MoSi5C6 (P3m1)

The starting structure is that of SiC (P6_3mc), with 1/6 of the Si replaced by Mo in one ordered arrangement.

Quantum ESPRESSO relaxed the cell in PBEsol, with GBRV 1.5 ultrasoft PBEsol pseudopotentials, cutoffs of 50 Ry for the orbitals and 400 Ry for the density, and Gaussian smearing of 0.1 eV. A copy was also relaxed with the machine-learned potential SevenNet-l3i5.

Computing times, on virtual CPUs of a shared server
Method | k-points | One run
PBEsol (Quantum ESPRESSO) | 12×12×2 | 1.9 min on 8 CPUs
r2SCAN (GPAW) | 12×12×2 | not given
HSEsol (VASP) | 7×7×1 | not given
SevenNet-l3i5 | n/a | under 1 s on 1 CPU
One run is the wall time to compute the 12-atom cell from scratch, at fixed geometry with those k-points, plus any analysis of its bands, orbitals and charges, which differs between methods.

The density of states is a broadened average over interpolated bands, and can be 20% or more from the value at the Fermi level itself. The formation energy's elemental references include diamond-cubic C.

The crystal is trigonal (P3m1). Its primitive cell in POSCAR format:
MoSi5C6
1.0
3.0846 0 0
-1.5423 2.6713 0
0 0 15.5974
C Si Mo
6 5 1
Direct
0 0 0.8668
0 0 0.383
0.3333 0.6667 0.7059
0.6667 0.3333 0.222
0.6667 0.3333 0.5447
0.3333 0.6667 0.0284
0.3333 0.6667 0.8278
0.6667 0.3333 0.3437
0.6667 0.3333 0.6665
0 0 0.505
0 0 0.9895
0.3333 0.6667 0.1628

At 0 K, SevenNet-l3i5 finds no imaginary vibration in a supercell of 48 atoms.

Property | Method and value
Formation energy (eV/atom) | PBEsol gives −0.078, SevenNet-l3i5 gives −0.084
Volume per atom (Å³) | PBEsol gives 10.71, SevenNet-l3i5 gives 10.96
Bulk modulus (GPa) | SevenNet-l3i5 gives 196
Density of states within 0.4 eV of E_F (states/eV per atom) | PBEsol gives 0.18

It has no band gap in PBEsol. The tight-binding model GFN1-xTB disagrees on the volume per atom, giving 11.75 Å³.